Relaxed structures: HgZnO2

In HgZnO2, a fraction x of the Zn atoms was replaced by Sr. Every composition used one cell of 16 atoms with 4 of these sites, and the atoms and the lattice relaxed.

HgZnO2 (R-3m), relaxed in r2SCAN+D3(BJ):
{"group": "R-3m", "cell": {"a": 3.187, "c": 18.105}, "sites": [["Hg", "3a", 0, 0, 0], ["O", "6c", 0, 0, 0.1094], ["Zn", "3b", 0, 0, 0.5]]}

Hg4SrZn3O8 (R-3m), relaxed in PBEsol:
{"group": "R-3m", "cell": {"a": 6.693, "c": 18.198}, "sites": [["Hg", "3b", 0, 0, 0.5], ["Hg", "9d", 0, 0.5, 0.5], ["O", "6c", 0, 0, 0.391], ["O", "18h", 0.0371, 0.5186, 0.3924], ["Sr", "3a", 0, 0, 0], ["Zn", "9e", 0, 0.5, 0]]}

Hg4SrZn3O8 (R-3m), relaxed in r2SCAN:
{"group": "R-3m", "cell": {"a": 6.72, "c": 18.271}, "sites": [["Hg", "3b", 0, 0, 0.5], ["Hg", "9d", 0, 0.5, 0.5], ["O", "6c", 0, 0, 0.3913], ["O", "18h", 0.0376, 0.5188, 0.3925], ["Sr", "3a", 0, 0, 0], ["Zn", "9e", 0, 0.5, 0]]}

Hg4SrZn3O8 (R-3m), relaxed in r2SCAN+D3(BJ):
{"group": "R-3m", "cell": {"a": 6.677, "c": 18.252}, "sites": [["Hg", "3b", 0, 0, 0.5], ["Hg", "9d", 0, 0.5, 0.5], ["O", "6c", 0, 0, 0.3913], ["O", "18h", 0.0379, 0.519, 0.3926], ["Sr", "3a", 0, 0, 0], ["Zn", "9e", 0, 0.5, 0]]}

Hg2SrZnO4 (P2/m), relaxed in HSE06:
{"group": "P2/m", "cell": {"a": 6.095, "b": 3.583, "c": 6.58, "beta": 111.31}, "sites": [["Hg", "1a", 0, 0, 0], ["Hg", "1e", 0.5, 0.5, 0], ["O", "2m", 0.1382, 0, 0.3188], ["O", "2n", 0.4335, 0.5, 0.6845], ["Sr", "1f", 0, 0.5, 0.5], ["Zn", "1g", 0.5, 0, 0.5]]}

Hg2SrZnO4 (P2/m), relaxed in PBEsol:
{"group": "P2/m", "cell": {"a": 6.026, "b": 3.536, "c": 6.538, "beta": 110.77}, "sites": [["Hg", "1a", 0, 0, 0], ["Hg", "1e", 0.5, 0.5, 0], ["O", "2m", 0.1409, 0, 0.3203], ["O", "2n", 0.434, 0.5, 0.6818], ["Sr", "1f", 0, 0.5, 0.5], ["Zn", "1g", 0.5, 0, 0.5]]}

Hg2SrZnO4 (P2/m), relaxed in r2SCAN:
{"group": "P2/m", "cell": {"a": 6.056, "b": 3.55, "c": 6.61, "beta": 111.79}, "sites": [["Hg", "1a", 0, 0, 0], ["Hg", "1e", 0.5, 0.5, 0], ["O", "2m", 0.1393, 0, 0.3203], ["O", "2n", 0.4386, 0.5, 0.684], ["Sr", "1f", 0, 0.5, 0.5], ["Zn", "1g", 0.5, 0, 0.5]]}

Hg2SrZnO4 (P2/m), relaxed in r2SCAN+D3(BJ):
{"group": "P2/m", "cell": {"a": 6.019, "b": 3.525, "c": 6.623, "beta": 112.32}, "sites": [["Hg", "1a", 0, 0, 0], ["Hg", "1e", 0.5, 0.5, 0], ["O", "2m", 0.1372, 0, 0.3203], ["O", "2n", 0.4422, 0.5, 0.6851], ["Sr", "1f", 0, 0.5, 0.5], ["Zn", "1g", 0.5, 0, 0.5]]}

Hg4Sr3ZnO8 (R-3m), relaxed in PBEsol:
{"group": "R-3m", "cell": {"a": 7.33, "c": 18.584}, "sites": [["Hg", "3a", 0, 0, 0], ["Hg", "9e", 0, 0.5, 0], ["O", "6c", 0, 0, 0.1043], ["O", "18h", 0.0342, 0.5171, 0.1054], ["Sr", "9d", 0, 0.5, 0.5], ["Zn", "3b", 0, 0, 0.5]]}

Hg4Sr3ZnO8 (R-3m), relaxed in r2SCAN:
{"group": "R-3m", "cell": {"a": 7.36, "c": 18.709}, "sites": [["Hg", "3a", 0, 0, 0], ["Hg", "9e", 0, 0.5, 0], ["O", "6c", 0, 0, 0.1039], ["O", "18h", 0.0353, 0.5176, 0.105], ["Sr", "9d", 0, 0.5, 0.5], ["Zn", "3b", 0, 0, 0.5]]}

Hg4Sr3ZnO8 (R-3m), relaxed in r2SCAN+D3(BJ):
{"group": "R-3m", "cell": {"a": 7.31, "c": 18.695}, "sites": [["Hg", "3a", 0, 0, 0], ["Hg", "9e", 0, 0.5, 0], ["O", "6c", 0, 0, 0.1037], ["O", "18h", 0.0357, 0.5179, 0.105], ["Sr", "9d", 0, 0.5, 0.5], ["Zn", "3b", 0, 0, 0.5]]}

HgSrO2 (R-3m), relaxed in HSE06:
{"group": "R-3m", "cell": {"a": 3.853, "c": 19.021}, "sites": [["Hg", "3a", 0, 0, 0], ["O", "6c", 0, 0, 0.1028], ["Sr", "3b", 0, 0, 0.5]]}

HgSrO2 (R-3m), relaxed in r2SCAN:
{"group": "R-3m", "cell": {"a": 3.834, "c": 19.059}, "sites": [["Hg", "3a", 0, 0, 0], ["O", "6c", 0, 0, 0.1031], ["Sr", "3b", 0, 0, 0.5]]}

HgSrO2 (R-3m), relaxed in r2SCAN+D3(BJ):
{"group": "R-3m", "cell": {"a": 3.808, "c": 19.05}, "sites": [["Hg", "3a", 0, 0, 0], ["O", "6c", 0, 0, 0.103], ["Sr", "3b", 0, 0, 0.5]]}
